Computed properties of Li2H2AsCl (Pmm2)

Li2H2AsCl was derived from Ag2H2PCl (Pm; itself made from NaOH by substitution) by replacing Ag by Li, then replacing P by As.

How was it computed?
The geometry is from PBE (VASP, 520 eV cutoff) under symmetry constraints. Values from the machine-learned potential PET-OMat-S follow a separate relaxation.

Computing times, on virtual CPUs of a shared server
Method | k-points | One run
PBE (VASP) | 11×11×6 | 3 min on 1 CPU
PET-OMat-S | n/a | under 1 s on 1 CPU
One run is the wall time to compute the 6-atom cell from scratch, at fixed geometry with those k-points, plus any analysis of its bands, orbitals and charges, which differs between methods.

An atom moved by 2.2 Å as the cell relaxed, so its bonds may not be those that it was built with. The cell's proportions changed by 23% as it relaxed. A machine-learned potential finds that this structure, once disturbed, distorts and gains at least 76 meV per atom.

Where are the atoms?
The crystal is orthorhombic, Pmm2 (No. 25), with a = 3.726 Å, b = 4.346 Å, c = 6.132 Å. Its sites are H 1b (0, 1/2, 0.426), 1d (1/2, 1/2, 0.197); As 1d (1/2, 1/2, 0.447); Cl 1a (0, 0, 0.923); Li 1a (0, 0, 0.295), 1c (1/2, 0, 0.713). As has 3 H at 1.53 to 1.87 Å.

What does the calculation predict?
Property | Method and value
Band gap (eV) | PBE gives 0.11
Formation energy (eV/atom) | PBE gives −0.617, PET-OMat-S gives −0.670
Volume per atom (Å³) | PBE gives 16.55, PET-OMat-S gives 16.50

What is known of its stability?
At 0 K, PET-OMat-S finds it unstable, with imaginary vibration at the zone centre (down to 1789i cm⁻¹).